Relaxed structures: TiRuRhAl

In TiRuRhAl, every Rh atom was replaced by Ni or Pt. Each began in the structure of TiRuRhAl, and the atoms and the lattice relaxed within its symmetry.

TiRuRhAl (P4mm), relaxed in LDA (Quantum ESPRESSO):
{"group": "P4mm", "cell": {"a": 3.013, "c": 5.913}, "sites": [["Al", "1a", 0, 0, 0.9978], ["Rh", "1b", 0.5, 0.5, 0.2463], ["Ru", "1b", 0.5, 0.5, 0.7481], ["Ti", "1a", 0, 0, 0.5078]]}

TiRuRhAl (P4mm), relaxed in OFR2 (VASP):
{"group": "P4mm", "cell": {"a": 3.041, "c": 5.962}, "sites": [["Al", "1a", 0, 0, 0.9975], ["Rh", "1b", 0.5, 0.5, 0.2462], ["Ru", "1b", 0.5, 0.5, 0.7489], ["Ti", "1a", 0, 0, 0.5074]]}

TiRuRhAl (P4mm), relaxed in TPSS (VASP):
{"group": "P4mm", "cell": {"a": 3.053, "c": 5.99}, "sites": [["Al", "1a", 0, 0, 0.9973], ["Rh", "1b", 0.5, 0.5, 0.2466], ["Ru", "1b", 0.5, 0.5, 0.7488], ["Ti", "1a", 0, 0, 0.5073]]}

TiRuRhAl (P4mm), relaxed in vdW-DF-cx (SIESTA):
{"group": "P4mm", "cell": {"a": 3.05, "c": 5.991}, "sites": [["Al", "1a", 0, 0, 0.9977], ["Rh", "1b", 0.5, 0.5, 0.2474], ["Ru", "1b", 0.5, 0.5, 0.7474], ["Ti", "1a", 0, 0, 0.5075]]}

TiRuNiAl (P4mm), relaxed in LDA (Quantum ESPRESSO):
{"group": "P4mm", "cell": {"a": 3.013, "c": 5.638}, "sites": [["Al", "1a", 0, 0, 0.0086], ["Ni", "1b", 0.5, 0.5, 0.2461], ["Ru", "1b", 0.5, 0.5, 0.7462], ["Ti", "1a", 0, 0, 0.4992]]}

TiRuNiAl (P4mm), relaxed in OFR2 (VASP):
{"group": "P4mm", "cell": {"a": 3.041, "c": 5.698}, "sites": [["Al", "1a", 0, 0, 0.0077], ["Ni", "1b", 0.5, 0.5, 0.246], ["Ru", "1b", 0.5, 0.5, 0.7472], ["Ti", "1a", 0, 0, 0.4992]]}

TiRuNiAl (P4mm), relaxed in TPSS (VASP):
{"group": "P4mm", "cell": {"a": 3.051, "c": 5.718}, "sites": [["Al", "1a", 0, 0, 0.0078], ["Ni", "1b", 0.5, 0.5, 0.2464], ["Ru", "1b", 0.5, 0.5, 0.747], ["Ti", "1a", 0, 0, 0.4987]]}

TiRuNiAl (P4mm), relaxed in vdW-DF-cx (SIESTA):
{"group": "P4mm", "cell": {"a": 3.05, "c": 5.73}, "sites": [["Al", "1a", 0, 0, 0.0084], ["Ni", "1b", 0.5, 0.5, 0.2468], ["Ru", "1b", 0.5, 0.5, 0.7452], ["Ti", "1a", 0, 0, 0.4995]]}

TiRuPtAl (P4mm), relaxed in LDA (Quantum ESPRESSO):
{"group": "P4mm", "cell": {"a": 3.106, "c": 5.775}, "sites": [["Al", "1a", 0, 0, 0.9978], ["Pt", "1b", 0.5, 0.5, 0.2447], ["Ru", "1b", 0.5, 0.5, 0.7476], ["Ti", "1a", 0, 0, 0.5099]]}

TiRuPtAl (P4mm), relaxed in OFR2 (VASP):
{"group": "P4mm", "cell": {"a": 3.134, "c": 5.823}, "sites": [["Al", "1a", 0, 0, 0.9976], ["Pt", "1b", 0.5, 0.5, 0.2453], ["Ru", "1b", 0.5, 0.5, 0.7483], ["Ti", "1a", 0, 0, 0.5088]]}

TiRuPtAl (P4mm), relaxed in vdW-DF-cx (SIESTA):
{"group": "P4mm", "cell": {"a": 3.144, "c": 5.855}, "sites": [["Al", "1a", 0, 0, 0.9978], ["Pt", "1b", 0.5, 0.5, 0.2462], ["Ru", "1b", 0.5, 0.5, 0.7466], ["Ti", "1a", 0, 0, 0.5094]]}

TiRuNiAl (P4mm), held on the lattice of TiRuRhAl, relaxed in r2SCAN (VASP):
{"group": "P4mm", "cell": {"a": 3.05, "c": 5.99}, "sites": [["Al", "1a", 0, 0, 0.0065], ["Ni", "1b", 0.5, 0.5, 0.247], ["Ru", "1b", 0.5, 0.5, 0.7448], ["Ti", "1a", 0, 0, 0.5016]]}

TiRuNiAl (P4mm), held on the lattice of TiRuRhAl, relaxed in PBEsol (VASP):
{"group": "P4mm", "cell": {"a": 3.035, "c": 5.959}, "sites": [["Al", "1a", 0, 0, 0.0071], ["Ni", "1b", 0.5, 0.5, 0.2474], ["Ru", "1b", 0.5, 0.5, 0.7435], ["Ti", "1a", 0, 0, 0.502]]}

TiRuNiAl (P4mm), held on the lattice of TiRuRhAl, relaxed in LDA (Quantum ESPRESSO):
{"group": "P4mm", "cell": {"a": 3.013, "c": 5.914}, "sites": [["Al", "1a", 0, 0, 0.0079], ["Ni", "1b", 0.5, 0.5, 0.2475], ["Ru", "1b", 0.5, 0.5, 0.7431], ["Ti", "1a", 0, 0, 0.5015]]}

TiRuNiAl (P4mm), held on the lattice of TiRuRhAl, relaxed in OFR2 (VASP):
{"group": "P4mm", "cell": {"a": 3.04, "c": 5.964}, "sites": [["Al", "1a", 0, 0, 0.007], ["Ni", "1b", 0.5, 0.5, 0.2473], ["Ru", "1b", 0.5, 0.5, 0.7443], ["Ti", "1a", 0, 0, 0.5014]]}

TiRuNiAl (P4mm), held on the lattice of TiRuRhAl, relaxed in TPSS (VASP):
{"group": "P4mm", "cell": {"a": 3.052, "c": 5.991}, "sites": [["Al", "1a", 0, 0, 0.0069], ["Ni", "1b", 0.5, 0.5, 0.2479], ["Ru", "1b", 0.5, 0.5, 0.7442], ["Ti", "1a", 0, 0, 0.501]]}

TiRuNiAl (P4mm), held on the lattice of TiRuRhAl, relaxed in vdW-DF-cx (SIESTA):
{"group": "P4mm", "cell": {"a": 3.05, "c": 5.993}, "sites": [["Al", "1a", 0, 0, 0.0076], ["Ni", "1b", 0.5, 0.5, 0.2488], ["Ru", "1b", 0.5, 0.5, 0.7421], ["Ti", "1a", 0, 0, 0.5016]]}
